Relaxed structures: Cs2AgCl7

A uniaxial stress strained Cs2AgCl7 along [001]. Positive strain is tensile. Indices refer to the conventional cell of the ordered crystal (I4/mmm). The atoms and the rest of the lattice relaxed, so that the only stress is the imposed one.

Cs2AgCl7 (I4/mmm), relaxed in r2SCAN (our DFT code):
{"group": "I4/mmm", "cell": {"a": 7.696, "c": 10.54}, "sites": [["Ag", "2a", 0, 0, 0], ["Cl", "2b", 0, 0, 0.5], ["Cl", "4e", 0, 0, 0.2826], ["Cl", "8h", 0.2139, 0.2139, 0], ["Cs", "4d", 0, 0.5, 0.25]]}

Cs2AgCl7 (I4/mmm), relaxed in BEEF-vdW (VASP):
{"group": "I4/mmm", "cell": {"a": 7.914, "c": 10.936}, "sites": [["Ag", "2a", 0, 0, 0], ["Cl", "2b", 0, 0, 0.5], ["Cl", "4e", 0, 0, 0.2879], ["Cl", "8h", 0.2112, 0.2112, 0], ["Cs", "4d", 0, 0.5, 0.25]]}

Cs2AgCl7 (I4/mmm), relaxed in LDA (SIESTA):
{"group": "I4/mmm", "cell": {"a": 7.337, "c": 10.068}, "sites": [["Ag", "2a", 0, 0, 0], ["Cl", "2b", 0, 0, 0.5], ["Cl", "4e", 0, 0, 0.2731], ["Cl", "8h", 0.2251, 0.2251, 0], ["Cs", "4d", 0, 0.5, 0.25]]}

Cs2AgCl7 (I4/mmm), +0.8% uniaxial strain along [001], relaxed in r2SCAN (our DFT code):
{"group": "I4/mmm", "cell": {"a": 7.691, "c": 10.627}, "sites": [["Ag", "2a", 0, 0, 0], ["Cl", "2b", 0, 0, 0.5], ["Cl", "4e", 0, 0, 0.284], ["Cl", "8h", 0.2138, 0.2138, 0], ["Cs", "4d", 0, 0.5, 0.25]]}

Cs2AgCl7 (I4/mmm), +0.8% uniaxial strain along [001], relaxed in PBEsol (our DFT code):
{"group": "I4/mmm", "cell": {"a": 7.558, "c": 10.476}, "sites": [["Ag", "2a", 0, 0, 0], ["Cl", "2b", 0, 0, 0.5], ["Cl", "4e", 0, 0, 0.2823], ["Cl", "8h", 0.2165, 0.2165, 0], ["Cs", "4d", 0, 0.5, 0.25]]}

Cs2AgCl7 (I4/mmm), +0.8% uniaxial strain along [001], relaxed in BEEF-vdW (VASP):
{"group": "I4/mmm", "cell": {"a": 7.908, "c": 11.032}, "sites": [["Ag", "2a", 0, 0, 0], ["Cl", "2b", 0, 0, 0.5], ["Cl", "4e", 0, 0, 0.2895], ["Cl", "8h", 0.2112, 0.2112, 0], ["Cs", "4d", 0, 0.5, 0.25]]}

Cs2AgCl7 (I4/mmm), +0.8% uniaxial strain along [001], relaxed in LDA (SIESTA):
{"group": "I4/mmm", "cell": {"a": 7.332, "c": 10.153}, "sites": [["Ag", "2a", 0, 0, 0], ["Cl", "2b", 0, 0, 0.5], ["Cl", "4e", 0, 0, 0.2744], ["Cl", "8h", 0.2249, 0.2249, 0], ["Cs", "4d", 0, 0.5, 0.25]]}

Cs2AgCl7 (I4/mmm), +1.6% uniaxial strain along [001], relaxed in r2SCAN (our DFT code):
{"group": "I4/mmm", "cell": {"a": 7.687, "c": 10.711}, "sites": [["Ag", "2a", 0, 0, 0], ["Cl", "2b", 0, 0, 0.5], ["Cl", "4e", 0, 0, 0.2854], ["Cl", "8h", 0.2138, 0.2138, 0], ["Cs", "4d", 0, 0.5, 0.25]]}

Cs2AgCl7 (I4/mmm), +1.6% uniaxial strain along [001], relaxed in PBEsol (our DFT code):
{"group": "I4/mmm", "cell": {"a": 7.554, "c": 10.559}, "sites": [["Ag", "2a", 0, 0, 0], ["Cl", "2b", 0, 0, 0.5], ["Cl", "4e", 0, 0, 0.2838], ["Cl", "8h", 0.2164, 0.2164, 0], ["Cs", "4d", 0, 0.5, 0.25]]}

Cs2AgCl7 (I4/mmm), +1.6% uniaxial strain along [001], relaxed in BEEF-vdW (VASP):
{"group": "I4/mmm", "cell": {"a": 7.902, "c": 11.119}, "sites": [["Ag", "2a", 0, 0, 0], ["Cl", "2b", 0, 0, 0.5], ["Cl", "4e", 0, 0, 0.2909], ["Cl", "8h", 0.2113, 0.2113, 0], ["Cs", "4d", 0, 0.5, 0.25]]}

Cs2AgCl7 (I4/mmm), +1.6% uniaxial strain along [001], relaxed in LDA (SIESTA):
{"group": "I4/mmm", "cell": {"a": 7.327, "c": 10.234}, "sites": [["Ag", "2a", 0, 0, 0], ["Cl", "2b", 0, 0, 0.5], ["Cl", "4e", 0, 0, 0.2758], ["Cl", "8h", 0.2248, 0.2248, 0], ["Cs", "4d", 0, 0.5, 0.25]]}

Cs2AgCl7 (I4/mmm), +2.4% uniaxial strain along [001], relaxed in r2SCAN (our DFT code):
{"group": "I4/mmm", "cell": {"a": 7.683, "c": 10.795}, "sites": [["Ag", "2a", 0, 0, 0], ["Cl", "2b", 0, 0, 0.5], ["Cl", "4e", 0, 0, 0.2869], ["Cl", "8h", 0.2138, 0.2138, 0], ["Cs", "4d", 0, 0.5, 0.25]]}

Cs2AgCl7 (I4/mmm), +2.4% uniaxial strain along [001], relaxed in PBEsol (our DFT code):
{"group": "I4/mmm", "cell": {"a": 7.551, "c": 10.643}, "sites": [["Ag", "2a", 0, 0, 0], ["Cl", "2b", 0, 0, 0.5], ["Cl", "4e", 0, 0, 0.2853], ["Cl", "8h", 0.2163, 0.2163, 0], ["Cs", "4d", 0, 0.5, 0.25]]}

Cs2AgCl7 (I4/mmm), +2.4% uniaxial strain along [001], relaxed in BEEF-vdW (VASP):
{"group": "I4/mmm", "cell": {"a": 7.897, "c": 11.207}, "sites": [["Ag", "2a", 0, 0, 0], ["Cl", "2b", 0, 0, 0.5], ["Cl", "4e", 0, 0, 0.2924], ["Cl", "8h", 0.2113, 0.2113, 0], ["Cs", "4d", 0, 0.5, 0.25]]}

Cs2AgCl7 (I4/mmm), +2.4% uniaxial strain along [001], relaxed in LDA (SIESTA):
{"group": "I4/mmm", "cell": {"a": 7.323, "c": 10.314}, "sites": [["Ag", "2a", 0, 0, 0], ["Cl", "2b", 0, 0, 0.5], ["Cl", "4e", 0, 0, 0.2772], ["Cl", "8h", 0.2247, 0.2247, 0], ["Cs", "4d", 0, 0.5, 0.25]]}

Cs2AgCl7 (I4/mmm), +2.4% uniaxial strain along [001], other dimensions held, relaxed in r2SCAN (our DFT code):
{"group": "I4/mmm", "cell": {"a": 7.696, "c": 10.795}, "sites": [["Ag", "2a", 0, 0, 0], ["Cl", "2b", 0, 0, 0.5], ["Cl", "4e", 0, 0, 0.2869], ["Cl", "8h", 0.2135, 0.2135, 0], ["Cs", "4d", 0, 0.5, 0.25]]}

Cs2AgCl7 (I4/mmm), +2.4% uniaxial strain along [001], other dimensions held, relaxed in PBEsol (our DFT code):
{"group": "I4/mmm", "cell": {"a": 7.562, "c": 10.643}, "sites": [["Ag", "2a", 0, 0, 0], ["Cl", "2b", 0, 0, 0.5], ["Cl", "4e", 0, 0, 0.2853], ["Cl", "8h", 0.2161, 0.2161, 0], ["Cs", "4d", 0, 0.5, 0.25]]}

Cs2AgCl7 (I4/mmm), +2.4% uniaxial strain along [001], other dimensions held, relaxed in BEEF-vdW (VASP):
{"group": "I4/mmm", "cell": {"a": 7.914, "c": 11.207}, "sites": [["Ag", "2a", 0, 0, 0], ["Cl", "2b", 0, 0, 0.5], ["Cl", "4e", 0, 0, 0.2923], ["Cl", "8h", 0.2109, 0.2109, 0], ["Cs", "4d", 0, 0.5, 0.25]]}

Cs2AgCl7 (I4/mmm), +2.4% uniaxial strain along [001], other dimensions held, relaxed in LDA (SIESTA):
{"group": "I4/mmm", "cell": {"a": 7.337, "c": 10.314}, "sites": [["Ag", "2a", 0, 0, 0], ["Cl", "2b", 0, 0, 0.5], ["Cl", "4e", 0, 0, 0.2772], ["Cl", "8h", 0.2244, 0.2244, 0], ["Cs", "4d", 0, 0.5, 0.25]]}
